Relaxed structures: Ta2CN

Biaxial strain was applied to Ta2CN in the (0001) plane. Positive strain is tensile. The atoms and the rest of the lattice relaxed, so that the only stress is the imposed one.

Ta2CN (P3m1), relaxed in optPBE-vdW (VASP):
{"group": "P3m1", "cell": {"a": 3.271, "c": 5.95}, "sites": [["C", "1a", 0, 0, 0.8673], ["N", "1c", "2/3", "1/3", 0.3625], ["Ta", "1a", 0, 0, 0.522], ["Ta", "1c", "2/3", "1/3", 0.0183]]}

Ta2CN (P3m1), relaxed in r2SCAN+rVV10 (our DFT code):
{"group": "P3m1", "cell": {"a": 3.242, "c": 5.884}, "sites": [["C", "1a", 0, 0, 0.8676], ["N", "1c", "2/3", "1/3", 0.3628], ["Ta", "1a", 0, 0, 0.5217], ["Ta", "1c", "2/3", "1/3", 0.0178]]}

Ta2CN (P3m1), -1% biaxial strain in the (0001) plane, relaxed in PBEsol (our DFT code):
{"group": "P3m1", "cell": {"a": 3.199, "c": 5.931}, "sites": [["C", "1a", 0, 0, 0.8656], ["N", "1c", "2/3", "1/3", 0.3612], ["Ta", "1a", 0, 0, 0.5229], ["Ta", "1c", "2/3", "1/3", 0.0203]]}

Ta2CN (P3m1), -1% biaxial strain in the (0001) plane, relaxed in optPBE-vdW (VASP):
{"group": "P3m1", "cell": {"a": 3.238, "c": 6.006}, "sites": [["C", "1a", 0, 0, 0.8659], ["N", "1c", "2/3", "1/3", 0.3604], ["Ta", "1a", 0, 0, 0.5238], ["Ta", "1c", "2/3", "1/3", 0.0199]]}

Ta2CN (P3m1), -1% biaxial strain in the (0001) plane, relaxed in r2SCAN+rVV10 (our DFT code):
{"group": "P3m1", "cell": {"a": 3.21, "c": 5.938}, "sites": [["C", "1a", 0, 0, 0.8664], ["N", "1c", "2/3", "1/3", 0.3608], ["Ta", "1a", 0, 0, 0.5234], ["Ta", "1c", "2/3", "1/3", 0.0194]]}

Ta2CN (P3m1), -2% biaxial strain in the (0001) plane, relaxed in PBEsol (our DFT code):
{"group": "P3m1", "cell": {"a": 3.167, "c": 5.983}, "sites": [["C", "1a", 0, 0, 0.8641], ["N", "1c", "2/3", "1/3", 0.3593], ["Ta", "1a", 0, 0, 0.5246], ["Ta", "1c", "2/3", "1/3", 0.022]]}

Ta2CN (P3m1), -2% biaxial strain in the (0001) plane, relaxed in optPBE-vdW (VASP):
{"group": "P3m1", "cell": {"a": 3.205, "c": 6.059}, "sites": [["C", "1a", 0, 0, 0.8646], ["N", "1c", "2/3", "1/3", 0.3584], ["Ta", "1a", 0, 0, 0.5255], ["Ta", "1c", "2/3", "1/3", 0.0216]]}

Ta2CN (P3m1), -2% biaxial strain in the (0001) plane, relaxed in r2SCAN+rVV10 (our DFT code):
{"group": "P3m1", "cell": {"a": 3.177, "c": 5.989}, "sites": [["C", "1a", 0, 0, 0.8651], ["N", "1c", "2/3", "1/3", 0.3588], ["Ta", "1a", 0, 0, 0.5251], ["Ta", "1c", "2/3", "1/3", 0.021]]}

Ta2CN (P3m1), -3% biaxial strain in the (0001) plane, relaxed in PBEsol (our DFT code):
{"group": "P3m1", "cell": {"a": 3.134, "c": 6.032}, "sites": [["C", "1a", 0, 0, 0.863], ["N", "1c", "2/3", "1/3", 0.3574], ["Ta", "1a", 0, 0, 0.5261], ["Ta", "1c", "2/3", "1/3", 0.0234]]}

Ta2CN (P3m1), -3% biaxial strain in the (0001) plane, relaxed in optPBE-vdW (VASP):
{"group": "P3m1", "cell": {"a": 3.173, "c": 6.107}, "sites": [["C", "1a", 0, 0, 0.8635], ["N", "1c", "2/3", "1/3", 0.3566], ["Ta", "1a", 0, 0, 0.5269], ["Ta", "1c", "2/3", "1/3", 0.023]]}

Ta2CN (P3m1), -3% biaxial strain in the (0001) plane, relaxed in r2SCAN+rVV10 (our DFT code):
{"group": "P3m1", "cell": {"a": 3.145, "c": 6.038}, "sites": [["C", "1a", 0, 0, 0.8639], ["N", "1c", "2/3", "1/3", 0.3569], ["Ta", "1a", 0, 0, 0.5267], ["Ta", "1c", "2/3", "1/3", 0.0225]]}

Ta2CN (P3m1), -3% biaxial strain in the (0001) plane, relaxed in HSE06 (our DFT code):
{"group": "P3m1", "cell": {"a": 3.146, "c": 6.027}, "sites": [["C", "1a", 0, 0, 0.864], ["N", "1c", "2/3", "1/3", 0.3575], ["Ta", "1a", 0, 0, 0.5263], ["Ta", "1c", "2/3", "1/3", 0.0222]]}

Ta2CN (P3m1), -3% biaxial strain in the (0001) plane, other dimensions held, relaxed in PBEsol (our DFT code):
{"group": "P3m1", "cell": {"a": 3.134, "c": 5.873}, "sites": [["C", "1a", 0, 0, 0.8643], ["N", "1c", "2/3", "1/3", 0.3596], ["Ta", "1a", 0, 0, 0.5245], ["Ta", "1c", "2/3", "1/3", 0.0217]]}

Ta2CN (P3m1), -3% biaxial strain in the (0001) plane, other dimensions held, relaxed in optPBE-vdW (VASP):
{"group": "P3m1", "cell": {"a": 3.173, "c": 5.95}, "sites": [["C", "1a", 0, 0, 0.8646], ["N", "1c", "2/3", "1/3", 0.3588], ["Ta", "1a", 0, 0, 0.5252], ["Ta", "1c", "2/3", "1/3", 0.0213]]}

Ta2CN (P3m1), -3% biaxial strain in the (0001) plane, other dimensions held, relaxed in r2SCAN+rVV10 (our DFT code):
{"group": "P3m1", "cell": {"a": 3.145, "c": 5.883}, "sites": [["C", "1a", 0, 0, 0.8651], ["N", "1c", "2/3", "1/3", 0.3591], ["Ta", "1a", 0, 0, 0.525], ["Ta", "1c", "2/3", "1/3", 0.0208]]}
